La6CSb2 (Fm-3m)

The starting structure is a calculated one from the Alexandria database (agm005720530).

r2SCAN: meta-GGA DFT (our DFT code), gave the structure
HSE06: hybrid DFT (our DFT code), at the r2SCAN geometry
PBEsol: plane-wave DFT (our DFT code), relaxed for itself
MACE-MPA-0: machine-learned potential, relaxed for itself

Computing times, on virtual CPUs of a shared AMD EPYC server
Method | k-points | One run
r2SCAN (our DFT code) | 6×6×6 | 54 s on 1 CPU
r2SCAN (VASP) | 6×6×6 | not given
PBEsol (our DFT code) | 6×6×6 | 28 s on 1 CPU
r2SCAN+D3(BJ) (our DFT code) | 6×6×6 | 32 s on 1 CPU
mBEEF (VASP) | 6×6×6 | not given
HSE06 (our DFT code) | 6×6×6 | 56 s on 8 CPUs
MACE-MPA-0 | n/a | under 1 s on 1 CPU
One run is the wall time to compute the 9-atom cell from scratch, at fixed geometry with those k-points, plus any analysis of its bands, orbitals and charges, which differs between methods.

The formation energy's elemental references include diamond-cubic C. HSE06 tends to make a metal's bands too wide and its moments too large, so a GGA is often nearer to measurement. The density of states is a broadened average over interpolated bands, and can be 20% or more from the value at the Fermi level itself.

The crystal is cubic (Fm-3m). Its primitive cell in extended XYZ format, in Å:
9
Lattice="0 5.0888 5.0888 5.0888 0 5.0888 5.0888 5.0888 0" pbc="T T T"
C 0 0 0
Sb 2.544 2.544 2.544
Sb 7.633 7.633 7.633
La 2.527 5.089 5.089
La 7.651 5.089 5.089
La 5.089 2.527 5.089
La 5.089 7.651 5.089
La 5.089 5.089 2.527
La 5.089 5.089 7.651

Property | Method and value
Formation energy (eV/atom) | r2SCAN gives −0.696, PBEsol gives −0.598, MACE-MPA-0 gives −0.596
Volume per atom (Å³) | r2SCAN gives 29.28, PBEsol gives 27.53, MACE-MPA-0 gives 28.33
Bulk modulus (GPa) | MACE-MPA-0 gives 42
Density of states at E_F (states/eV per atom) | r2SCAN gives 1.20, HSE06 gives 0.95, PBEsol gives 1.27
Highest phonon at Γ (cm⁻¹) | PBEsol gives 340, MACE-MPA-0 gives 238

It has no band gap in r2SCAN, and the states at the Fermi level are mainly La d. It has none in HSE06 either. r2SCAN-L in the program VASP has no result, as it failed a test of convergence.

At 0 K, PBEsol finds a vibration that is very soft or unstable.